Relaxed structures: CdHgBr4

A uniaxial stress strained a sheet of CdHgBr4 in its plane, at right angles to a shortest lattice vector. Positive strain is tensile. The atoms and the rest of the lattice relaxed, so that the only stress is the imposed one.

A sheet of CdHgBr4, +0.8% uniaxial strain in its plane, at right angles to a shortest lattice vector, relaxed in PBE (VASP):
6
Lattice="7.1693 0 0 0 4.0807 0 0 0 16.1191" pbc="T T F"
Br 2.371 0 6.48
Br 6.024 2.04 6.484
Cd 0 0 8.06
Hg 3.585 2.04 8.06
Br 4.799 0 9.639
Br 1.146 2.04 9.635

A sheet of CdHgBr4, +1.6% uniaxial strain in its plane, at right angles to a shortest lattice vector, relaxed in PBE (VASP):
6
Lattice="7.2262 0 0 0 4.0666 0 0 0 16.1191" pbc="T T F"
Br 2.397 0 6.486
Br 6.081 2.033 6.487
Cd 0 0 8.06
Hg 3.613 2.033 8.06
Br 4.829 0 9.633
Br 1.145 2.033 9.633

A sheet of CdHgBr4, +3.2% uniaxial strain in its plane, at right angles to a shortest lattice vector, relaxed in PBE (VASP):
6
Lattice="7.34 0 0 0 4.042 0 0 0 16.1191" pbc="T T F"
Br 2.452 0 6.498
Br 6.197 2.021 6.491
Cd 0 0 8.06
Hg 3.67 2.021 8.06
Br 4.888 0 9.622
Br 1.143 2.021 9.628

A sheet of CdHgBr4, +3.2% uniaxial strain in its plane, at right angles to a shortest lattice vector, other dimensions held, relaxed in PBE (VASP):
6
Lattice="7.34 0 0 0 4.0958 0 0 0 16.1191" pbc="T T F"
Br 2.448 0 6.512
Br 6.192 2.048 6.506
Cd 0 0 8.06
Hg 3.67 2.048 8.06
Br 4.892 0 9.607
Br 1.148 2.048 9.613
